Relaxed structures: HfTiSe4

Films of HfTiSe4 with (010) faces were cut to different thicknesses. Each has the bulk's composition, and bare surfaces. Indices refer to the conventional cell of the ordered crystal (Pc). The in-plane lattice was held at the bulk's, and all atoms relaxed.

HfTiSe4 (Pc), relaxed in PBEsol:
{"group": "Pc", "cell": {"a": 6.176, "b": 6.454, "c": 6.473, "beta": 98.21}, "sites": [["Hf", "2a", 0.7084, 0.3139, 0.2976], ["Se", "2a", 0.0896, 0.1059, 0.3251], ["Se", "2a", 0.4126, 0.4769, 0.9929], ["Se", "2a", 0.5732, 0.0217, 0.0012], ["Se", "2a", 0.9251, 0.3789, 0.6834], ["Ti", "2a", 0.2911, 0.1866, 0.6998]]}

The (010) surface of HfTiSe4 (Pc), 6.5 Å film, relaxed in PBEsol:
12
Lattice="6.4717 0.0013 0 -0.882 6.1137 0 0 0 19.1587" pbc="T T F"
Se -0.738 5.984 6.605
Se 2.738 3.275 6.879
Ti 4.376 4.743 8.071
Hf 1.401 1.572 8.202
Se 5.696 2.84 8.762
Se 2.414 6.044 9.062
Se -0.822 6.044 10.097
Se 2.46 2.839 10.396
Hf 4.636 1.572 10.956
Ti 1.14 4.743 11.087
Se 5.974 3.276 12.279
Se 2.498 5.985 12.553

The (010) surface of HfTiSe4 (Pc), 12.9 Å film, relaxed in PBEsol:
24
Lattice="6.4717 0.0013 0 -0.882 6.1137 0 0 0 25.6136" pbc="T T F"
Se 3 3.103 6.591
Se 5.53 0.43 6.802
Hf 1.093 1.729 7.774
Ti 4.445 4.512 8.272
Se 0.508 5.383 8.546
Se 2.745 2.744 9.614
Se 5.951 2.726 9.617
Se 3.506 5.673 10.232
Ti 1.23 4.396 10.814
Hf 4.231 1.82 11.616
Se 1.849 0.524 11.939
Se 5.921 3.65 12.62
Se 2.685 3.649 12.994
Se 5.085 0.525 13.675
Hf 0.995 1.819 13.997
Ti 4.466 4.397 14.8
Se 0.271 5.673 15.381
Se 2.715 2.726 15.997
Se 5.981 2.745 16
Se 3.744 5.384 17.068
Ti 1.209 4.512 17.342
Hf 4.329 1.73 17.839
Se 2.294 0.429 18.812
Se -0.236 3.103 19.022

The (010) surface of HfTiSe4 (Pc), 19.4 Å film, relaxed in PBEsol:
36
Lattice="6.4717 0.0013 0 -0.882 6.1137 0 0 0 32.0685" pbc="T T F"
Se 3.011 3.088 6.585
Se 5.547 0.416 6.793
Hf 1.106 1.715 7.772
Ti 4.46 4.5 8.265
Se 0.524 5.375 8.55
Se 2.756 2.733 9.608
Se 5.965 2.719 9.616
Se 3.516 5.662 10.212
Ti 1.25 4.384 10.818
Hf 4.248 1.812 11.609
Se 1.884 0.515 11.95
Se -0.514 3.608 12.641
Se 2.717 3.633 12.981
Se 5.159 0.479 13.609
Hf 1.018 1.802 14.011
Ti 4.522 4.372 14.831
Se 0.315 5.586 15.311
Se 2.823 2.639 15.901
Se 6.058 2.64 16.168
Se 3.551 5.586 16.757
Ti 1.286 4.371 17.237
Hf 4.254 1.802 18.058
Se 1.923 0.478 18.459
Se -0.519 3.633 19.088
Se 2.722 3.608 19.428
Se 5.12 0.516 20.119
Hf 1.013 1.811 20.459
Ti 4.486 4.385 21.25
Se 0.28 5.661 21.856
Se 2.729 2.718 22.453
Se 5.992 2.733 22.46
Se 3.76 5.375 23.518
Ti 1.224 4.499 23.804
Hf 4.342 1.716 24.297
Se 2.311 0.416 25.275
Se -0.225 3.087 25.483
